Relaxed structures: Mg3Zn4O7

Shear strain was applied to Mg3Zn4O7 between [010] and [100]. The strain is the decrease of the right angle between them, in hundredths of a radian. Indices refer to the conventional cell of the ordered crystal (Imm2). On the cubic axes of the simpler crystal in which Mg and Zn aren't told apart, [010] is of the type <110> and [100] is of the type <110>. Only the atoms relaxed in the strained cells.

Mg3Zn4O7 (Imm2), +0.75% shear strain between [010] and [100], relaxed in PBEsol (Quantum ESPRESSO):
{"group": "C2", "cell": {"a": 22.726, "b": 4.546, "c": 3.234, "beta": 97.75}, "sites": [["Mg", "2b", 0, 0.4977, 0.5], ["Mg", "4c", 0.2137, 0.9946, 0.214], ["O", "2a", 0, 0.2532, 0], ["O", "4c", 0.0712, 0.7505, 0.5712], ["O", "4c", 0.1431, 0.2507, 0.1433], ["O", "4c", 0.2152, 0.7491, 0.7154], ["Zn", "4c", 0.0714, 0.0017, 0.0713], ["Zn", "4c", 0.1431, 0.5029, 0.6434]]}

Mg3Zn4O7 (Imm2), +1.5% shear strain between [010] and [100], relaxed in PBEsol (Quantum ESPRESSO):
{"group": "C2", "cell": {"a": 22.702, "b": 4.546, "c": 3.234, "beta": 97.33}, "sites": [["Mg", "2b", 0, 0.4977, 0.5], ["Mg", "4c", 0.2137, 0.9946, 0.2144], ["O", "2a", 0, 0.2531, 0], ["O", "4c", 0.0712, 0.7504, 0.5712], ["O", "4c", 0.1431, 0.2507, 0.1435], ["O", "4c", 0.2152, 0.7492, 0.7156], ["Zn", "4c", 0.0714, 0.0017, 0.0712], ["Zn", "4c", 0.1431, 0.5029, 0.6437]]}

Mg3Zn4O7 (Imm2), +2.25% shear strain between [010] and [100], relaxed in PBEsol (Quantum ESPRESSO):
{"group": "C2", "cell": {"a": 22.679, "b": 4.546, "c": 3.234, "beta": 96.91}, "sites": [["Mg", "2b", 0, 0.4977, 0.5], ["Mg", "4c", 0.2137, 0.9946, 0.2147], ["O", "2a", 0, 0.2531, 0], ["O", "4c", 0.0712, 0.7504, 0.5712], ["O", "4c", 0.1431, 0.2507, 0.1436], ["O", "4c", 0.2152, 0.7492, 0.7158], ["Zn", "4c", 0.0714, 0.0017, 0.0711], ["Zn", "4c", 0.1431, 0.5029, 0.6439]]}
